VSn3S5Se3 (Cm)

This crystal was derived from WSn3S5Se3 (Cm; itself made from SnS2 by substitution) by replacing W by V.

Method
VASP relaxed the cell in r2SCAN, with PBE PAW potentials (S, V_sv, Se, Sn_d), a 500 eV cutoff, Gaussian smearing of 0.1 eV. That geometry also served for the hybrid HSE06 (VASP). A copy was also relaxed with PBEsol (VASP) and the machine-learned potential SevenNet-0.

Computing times, on virtual CPUs of a shared Intel Xeon server
Method | k-points | One run
r2SCAN (VASP) | 5×5×6 | not given
PBEsol (VASP) | 5×5×6 | not given
HSE06 (VASP) | 3×3×3 | not given
SevenNet-0 | n/a | under 1 s on 1 CPU
PBEsol+DMFT (w2dynamics) | 6×6×6 | 15 min on 8 CPUs
One run is the wall time to compute the 12-atom cell from scratch, at fixed geometry with those k-points, plus any analysis of its bands, orbitals and charges, which differs between methods. DMFT's k-points and times are for primitive cells, which can have fewer atoms, and one run covers its bands and all the iterations of its loop.

The formation energy's elemental references include the S8 molecule. The density of states is a broadened average over interpolated bands, and can be 20% or more from the value at the Fermi level itself. The spins were started parallel, and another order may lie lower.

Structure
Monoclinic, Cm (No. 8), with a = 12.571 Å, b = 7.643 Å, c = 7.259 Å, β = 124.1°
S 4b (0.1226, 0.275, 0.604), 4b (0.1286, 0.274, 0.142), 2a (0.8735, 0, 0.128)
Se 2a (0.3796, 0, 0.124), 2a (0.3691, 0, 0.631), 2a (0.8710, 0, 0.636)
Sn 4b (0.3780, 0.256, 0.381), 2a (0.6277, 0, 0.871)
V 2a (0.6205, 0, 0.355)

Properties
Property | r2SCAN | HSE06 | PBEsol | SevenNet-0
Band gap (eV) | 0.13 | 0.63 | 0.00 | n/a
Formation energy (eV/atom) | −0.531 | n/a | −0.439 | −0.480
Spin moment per atom (μB) | 0.08 | 0.08 | 0.08 | n/a
Volume per atom (Å³) | 24.06 | n/a | 23.32 | 24.56
Bulk modulus (GPa) | n/a | n/a | n/a | 30
Density of states within 0.4 eV of E_F (states/eV per atom) | n/a | n/a | 0.45 | n/a

The r2SCAN gap is so narrow that the bands may be crossed or inverted. Dynamical mean-field theory (PBEsol+DMFT in w2dynamics; U = 4.9 eV and J = 0.64 eV on V d; a static U of 3 eV on S p and 3 eV on Se p) describes the paramagnet at 600 K. Such results depend on U and J, and some true Mott insulators stay metals. The paramagnet is a metal whose quasiparticles are damped, so its mass enhancement is rough. It has a mass enhancement of 1.8 and unscreened d moments of up to 1.1 μB.

Stability
At 0 K, SevenNet-0 finds no imaginary vibration at the zone centre.